NbW2O8 (Cmmm)

The starting structure is that of W3O8 (Cmmm), with 1/3 of the W replaced by Nb in one ordered arrangement.

PBE: plane-wave DFT (VASP), gave the structure
CHGNet 0.3.0: machine-learned potential, relaxed for itself

Computing times, on virtual CPUs of a shared server
Method | k-points | One run
PBE (VASP) | 6×6×9 | 3 min on 2 CPUs
CHGNet 0.3.0 | n/a | under 1 s on 1 CPU
One run is the wall time to compute the 11-atom cell from scratch, at fixed geometry with those k-points, plus any analysis of its bands, orbitals and charges, which differs between methods.

A machine-learned potential finds that this structure, once disturbed, distorts and gains at least 26 meV per atom. The density of states is a broadened average over interpolated bands, and can be 20% or more from the value at the Fermi level itself. The k-mesh alone can make changes of about 3% in the density of states, so its trend here is hardly resolved.

The crystal is orthorhombic (Cmmm). Its primitive cell in extended XYZ format, in Å:
11
Lattice="3.2475 -5.2332 0 3.2475 5.2332 0 0 0 3.836" pbc="T T T"
O 1.239 -1.562 0
O 5.256 1.562 0
O 1.239 1.562 0
O 5.256 -1.562 0
O 3.248 0 0
O 0 0 1.918
O 3.248 1.99 1.918
O 3.248 -1.99 1.918
Nb 0 0 0
W 3.248 -1.94 0
W 3.248 1.94 0

Method | Formation energy (eV/atom) | Volume per atom (Å³) | Bulk modulus (GPa) | Density of states within 0.4 eV of E_F (states/eV per atom)
PBE | −2.253 | 11.85 | n/a | 0.15
CHGNet 0.3.0 | n/a | 12.24 | 241 | n/a

It has no band gap in PBE, and the states at the Fermi level are mainly W d.

At 0 K, CHGNet 0.3.0 finds it unstable, with imaginary vibration at the zone centre (down to 281i cm⁻¹).